Relaxed structures: TaNb3Se8

One point defect at a time was put into TaNb3Se8: Se vacancy (site 2 of 4); Se vacancy (site 3 of 4); Se vacancy (site 4 of 4). The perfect cell has 24 atoms. Its lattice was held, and the atoms relaxed.

TaNb3Se8 (P2/m), relaxed in r2SCAN+D3(BJ):
{"group": "P2/m", "cell": {"a": 5.815, "b": 3.465, "c": 13.075, "beta": 90.1}, "sites": [["Nb", "1e", 0.5, 0.5, 0], ["Nb", "2m", 0.0019, 0, 0.2486], ["Se", "2m", 0.2312, 0, 0.0799], ["Se", "2m", 0.2331, 0, 0.5781], ["Se", "2n", 0.269, 0.5, 0.8292], ["Se", "2n", 0.2697, 0.5, 0.3303], ["Ta", "1h", 0.5, 0.5, 0.5]]}

A neutral Se vacancy (site 2 of 4) in TaNb3Se8 (P2/m), 24-atom cell, relaxed in r2SCAN:
23
Lattice="0.0071 -3.4904 -5.8855 -0.0071 -3.4904 5.8855 -13.1251 3.4904 0.008" pbc="T T T"
Se -12.105 0.062 -4.463
Se -8.853 -1.745 -4.414
Ta -6.693 -1.745 -3.13
Nb -12.811 1.745 -2.668
Se -4.452 -1.745 -1.746
Se -10.943 -1.745 -1.629
Se -1.108 -3.463 -1.41
Se -7.593 -3.447 -1.411
Se -7.593 -0.043 -1.411
Se -10.753 1.745 -1.39
Nb -3.362 -3.187 -0.137
Nb -3.362 -0.303 -0.137
Nb -9.844 -3.207 0.056
Nb -9.844 -0.284 0.056
Se -5.502 -3.462 1.381
Se -12.112 -0.062 1.423
Se -5.502 -0.028 1.381
Se -2.24 -1.745 1.575
Se -8.652 -1.745 1.659
Nb -13.125 1.745 2.934
Ta -6.508 -1.745 3.062
Se -4.289 -1.745 4.402
Se -1.115 -3.518 4.475

A neutral Se vacancy (site 2 of 4) in TaNb3Se8 (P2/m), 24-atom cell, relaxed in PBEsol:
23
Lattice="0.0033 -3.4034 -5.7529 -0.0033 -3.4034 5.7529 -13.0579 3.4034 -0.0006" pbc="T T T"
Se -12.059 0.045 -4.448
Se -8.849 -1.702 -4.215
Ta -6.634 -1.702 -3.029
Nb -12.802 1.702 -2.662
Se -10.841 -1.702 -1.674
Se -4.399 -1.702 -1.725
Se -10.695 1.702 -1.482
Se -7.532 -3.367 -1.287
Se -1.052 -3.392 -1.269
Se -7.532 -0.036 -1.287
Nb -3.331 -3.155 -0.113
Nb -3.331 -0.249 -0.113
Nb -9.791 -3.171 0.033
Nb -9.791 -0.232 0.033
Se -5.516 -3.376 1.253
Se -12.062 -0.045 1.305
Se -5.516 -0.027 1.253
Se -2.29 -1.702 1.644
Se -8.664 -1.702 1.678
Nb -0.007 -1.702 2.854
Ta -6.485 -1.702 2.969
Se -4.213 -1.702 4.184
Se -1.055 -3.415 4.484

A neutral Se vacancy (site 3 of 4) in TaNb3Se8 (P2/m), 24-atom cell, relaxed in r2SCAN:
23
Lattice="0.0071 -3.4904 -5.8855 -0.0071 -3.4904 5.8855 -13.1251 3.4904 0.008" pbc="T T T"
Se -12.147 0 -4.398
Se -8.729 -1.766 -4.297
Ta -6.658 -2.041 -2.797
Se -0.927 -3.49 -1.548
Se -10.887 -1.79 -1.535
Se -4.395 -1.751 -1.546
Se -7.53 0 -1.473
Se -10.887 1.79 -1.535
Se -7.732 -3.49 -1.199
Nb -2.987 -3.49 -0.284
Nb -9.808 0 -0.094
Nb -3.256 0 0.017
Nb -9.993 -3.49 0.206
Se -11.942 0 1.295
Se -5.51 0 1.414
Se -2.277 -5.169 1.518
Se -2.277 -1.812 1.518
Se -8.736 -1.725 1.588
Nb -13.109 -1.467 2.914
Nb -13.109 1.467 2.914
Ta -6.665 -1.449 3.088
Se -4.402 -1.74 4.339
Se -1.116 -3.49 4.57

A neutral Se vacancy (site 3 of 4) in TaNb3Se8 (P2/m), 24-atom cell, relaxed in PBEsol:
23
Lattice="0.0033 -3.4034 -5.7529 -0.0033 -3.4034 5.7529 -13.0579 3.4034 -0.0006" pbc="T T T"
Se -12.093 0 -4.482
Se -8.747 -1.714 -4.113
Ta -6.594 -1.918 -2.768
Se -4.297 -1.684 -1.652
Se -10.825 -1.712 -1.578
Se -10.825 1.712 -1.578
Se -0.968 -3.403 -1.295
Se -7.475 0 -1.317
Se -7.639 -3.403 -1.179
Nb -3.108 -3.403 -0.171
Nb -9.762 0 -0.041
Nb -3.261 0 0.001
Nb -9.869 -3.403 0.113
Se -11.977 0 1.264
Se -5.522 0 1.273
Se -2.24 -5.081 1.545
Se -2.24 -1.725 1.545
Se -8.751 -1.69 1.639
Nb -13.041 -1.625 2.858
Nb -13.041 1.625 2.858
Ta -6.597 -1.485 2.985
Se -4.301 -1.719 4.101
Se -1.057 -3.403 4.457

A neutral Se vacancy (site 4 of 4) in TaNb3Se8 (P2/m), 24-atom cell, relaxed in r2SCAN:
23
Lattice="0.0071 -3.4904 -5.8855 -0.0071 -3.4904 5.8855 -13.1251 3.4904 0.008" pbc="T T T"
Se -12.037 0.032 -4.516
Nb -13.081 1.745 -2.818
Ta -6.244 -1.745 -2.666
Se -11.01 -1.745 -1.729
Se -10.816 1.745 -1.48
Se -7.65 -3.465 -1.438
Se -1.048 -3.539 -1.387
Se -4.208 -1.745 -1.386
Se -7.65 -0.026 -1.438
Nb -9.96 -3.202 -0.112
Nb -9.96 -0.288 -0.112
Nb -3.233 -3.776 0.027
Nb -3.233 0.285 0.027
Se -5.578 -3.556 1.43
Se -12.044 -0.032 1.37
Se -5.578 0.065 1.43
Se -2.318 -1.745 1.469
Se -8.773 -1.745 1.553
Se -2.113 -5.236 1.678
Nb -0.132 -1.745 2.755
Ta -6.567 -1.745 2.916
Se -4.402 -1.745 4.257
Se -1.055 -3.442 4.499

A neutral Se vacancy (site 4 of 4) in TaNb3Se8 (P2/m), 24-atom cell, relaxed in PBEsol:
23
Lattice="0.0033 -3.4034 -5.7529 -0.0033 -3.4034 5.7529 -13.0579 3.4034 -0.0006" pbc="T T T"
Se -12.037 0.032 -4.518
Nb -13.019 1.702 -2.78
Ta -6.249 -1.702 -2.648
Se -10.925 -1.702 -1.726
Se -10.718 1.702 -1.577
Se -4.157 -1.702 -1.466
Se -7.572 -3.386 -1.302
Se -1.012 -3.444 -1.263
Se -7.572 -0.017 -1.302
Nb -9.888 -3.161 -0.108
Nb -9.888 -0.242 -0.108
Nb -3.232 -3.643 0.032
Nb -3.232 0.24 0.032
Se -12.04 -0.032 1.235
Se -5.562 -3.453 1.309
Se -5.562 0.049 1.309
Se -2.339 -1.702 1.545
Se -8.801 -1.702 1.627
Se -2.143 -5.105 1.701
Nb -0.106 -1.702 2.726
Ta -6.538 -1.702 2.847
Se -4.32 -1.702 4.082
Se -1.015 -3.363 4.49

A neutral Se vacancy (site 4 of 4) in TaNb3Se8 (P2/m), 24-atom cell, relaxed in r2SCAN+D3(BJ):
23
Lattice="0.0071 -3.4653 -5.8153 -0.0071 -3.4653 5.8153 -13.075 3.4653 0.0078" pbc="T T T"
Se -12.017 0.035 -4.497
Nb -13.032 1.733 -2.782
Ta -6.231 -1.733 -2.645
Se -10.924 -1.733 -1.757
Se -10.758 1.733 -1.498
Se -7.599 -3.445 -1.378
Se -4.175 -1.733 -1.409
Se -7.599 -0.021 -1.378
Se -1.022 -3.516 -1.327
Nb -9.916 -3.184 -0.109
Nb -9.916 -0.281 -0.109
Nb -3.229 -3.747 0.032
Nb -3.229 0.282 0.032
Se -12.024 -0.035 1.318
Se -5.575 -3.529 1.375
Se -5.575 0.064 1.375
Se -2.334 -1.733 1.493
Se -8.769 -1.733 1.583
Se -2.132 -5.198 1.701
Nb -0.132 -1.733 2.729
Ta -6.544 -1.733 2.881
Se -4.355 -1.733 4.159
Se -1.03 -3.415 4.488
